Crystal record: BaCaMgTeO6 (F-43m)

This crystal was built from BaSrMgTeO6 (F-43m) by replacing Sr by Ca.

Method
VASP relaxed the cell in PBEsol, with PBE PAW potentials (O, Mg, Ca_sv, Te, Ba_sv_GW), a 520 eV cutoff, Gaussian smearing of 0.02 eV. That geometry also served for the hybrid HSE06@PBE (GPAW). A copy was also relaxed with the machine-learned potential SevenNet-0.

Computing times, on virtual CPUs of a shared server
Method | k-points | One run
PBEsol (VASP) | 5×5×5 | not given
r2SCAN (GPAW) | 5×5×5 | 6.6 min on 8 CPUs
HSE06@PBE (GPAW) | 3×3×3 | 84 s on 2 CPUs
SevenNet-0 | n/a | under 1 s on 1 CPU
One run is the wall time to compute the 10-atom cell from scratch, at fixed geometry with those k-points, plus any analysis of its bands, orbitals and charges, which differs between methods.

A machine-learned potential finds that this structure, once disturbed, distorts and gains at least 22 meV per atom. Spin-orbit coupling is left out of the properties listed below, though the crystal holds Te.

Structure
data_BaCaMgTeO6
_symmetry_space_group_name_H-M 'F-43m'
_symmetry_Int_Tables_number 216
_cell_length_a 7.96
_cell_length_b 7.96
_cell_length_c 7.96
_cell_angle_alpha 90
_cell_angle_beta 90
_cell_angle_gamma 90
loop_
_atom_site_label
_atom_site_fract_x
_atom_site_fract_y
_atom_site_fract_z
O1 0 0 0.2579
Mg1 0 0 0
Ca1 0.25 0.25 0.75
Te1 0 0 0.5
Ba1 0.25 0.25 0.25

Mg has 6 O at 2.05 Å; Te has 6 O at 1.93 Å.

Properties
Property | Method and value
Band gap (eV) | PBEsol gives 2.40, HSE06@PBE gives 4.16
Formation energy (eV/atom) | PBEsol gives −2.373, SevenNet-0 gives −2.273
Volume per atom (Å³) | PBEsol gives 12.61, SevenNet-0 gives 13.16
Harmonic-mean electron mass (m_e) | PBEsol gives 0.359
Long-wavelength refractive index | PBEsol gives 1.98

In PBEsol the gap is direct; the valence edge is mainly O p; the conduction edge is mainly Te s, O p and O s.

Stability
At 0 K, PBEsol finds it unstable, with imaginary vibration at the zone centre (down to 152i cm⁻¹).